Relaxed structures: NbWMo2S5Se3

Biaxial strain was applied to a sheet of NbWMo2S5Se3 in its plane. Positive strain is tensile. Only the atoms relaxed in the strained cells.

A sheet of NbWMo2S5Se3, relaxed in PBE (GPAW):
12
Lattice="11.3657 0 0 0 3.2857 0 0 0 16.4989" pbc="T T F"
Se 1.839 0 6.524
S 7.454 0 6.736
S 10.376 1.643 6.746
S 4.657 1.643 6.758
Mo 0.908 1.643 8.243
W 3.704 0 8.255
Nb 9.407 0 8.26
Mo 6.54 1.643 8.274
S 1.833 0 9.754
S 7.467 0 9.803
Se 4.636 1.643 9.97
Se 10.405 1.643 9.998

A sheet of NbWMo2S5Se3, -2% biaxial strain in its plane, relaxed in PBE (GPAW):
12
Lattice="11.1385 0 0 0 3.22 0 0 0 16.4989" pbc="T T F"
Se 1.8 0 6.499
S 7.307 0 6.714
S 4.569 1.61 6.73
S 10.163 1.61 6.714
Mo 0.889 1.61 8.243
W 3.631 0 8.253
Nb 9.22 0 8.26
Mo 6.409 1.61 8.277
S 1.794 0 9.782
S 7.32 0 9.829
Se 4.544 1.61 9.994
Se 10.196 1.61 10.026

A sheet of NbWMo2S5Se3, -1% biaxial strain in its plane, relaxed in PBE (GPAW):
12
Lattice="11.2521 0 0 0 3.2529 0 0 0 16.4989" pbc="T T F"
Se 1.82 0 6.512
S 7.38 0 6.726
S 4.612 1.626 6.744
S 10.27 1.626 6.732
Mo 0.899 1.626 8.243
W 3.667 0 8.254
Nb 9.314 0 8.26
Mo 6.474 1.626 8.275
S 1.814 0 9.767
S 7.393 0 9.815
Se 4.59 1.626 9.981
Se 10.301 1.626 10.01

A sheet of NbWMo2S5Se3, +1% biaxial strain in its plane, relaxed in PBE (GPAW):
12
Lattice="11.4795 0 0 0 3.3186 0 0 0 16.4989" pbc="T T F"
Se 1.858 0 6.537
S 7.529 0 6.746
S 4.702 1.659 6.771
S 10.482 1.659 6.758
Mo 0.917 1.659 8.243
W 3.74 0 8.255
Nb 9.5 0 8.26
Mo 6.606 1.659 8.273
S 1.852 0 9.741
S 7.542 0 9.791
Se 4.682 1.659 9.959
Se 10.509 1.659 9.987

A sheet of NbWMo2S5Se3, +2% biaxial strain in its plane, relaxed in PBE (GPAW):
12
Lattice="11.5931 0 0 0 3.3515 0 0 0 16.4989" pbc="T T F"
Se 1.876 0 6.548
S 7.603 0 6.755
S 4.747 1.676 6.784
S 10.587 1.676 6.769
Mo 0.926 1.676 8.243
W 3.777 0 8.256
Nb 9.593 0 8.259
Mo 6.672 1.676 8.273
S 1.872 0 9.727
S 7.616 0 9.781
Se 4.728 1.676 9.948
Se 10.613 1.676 9.976
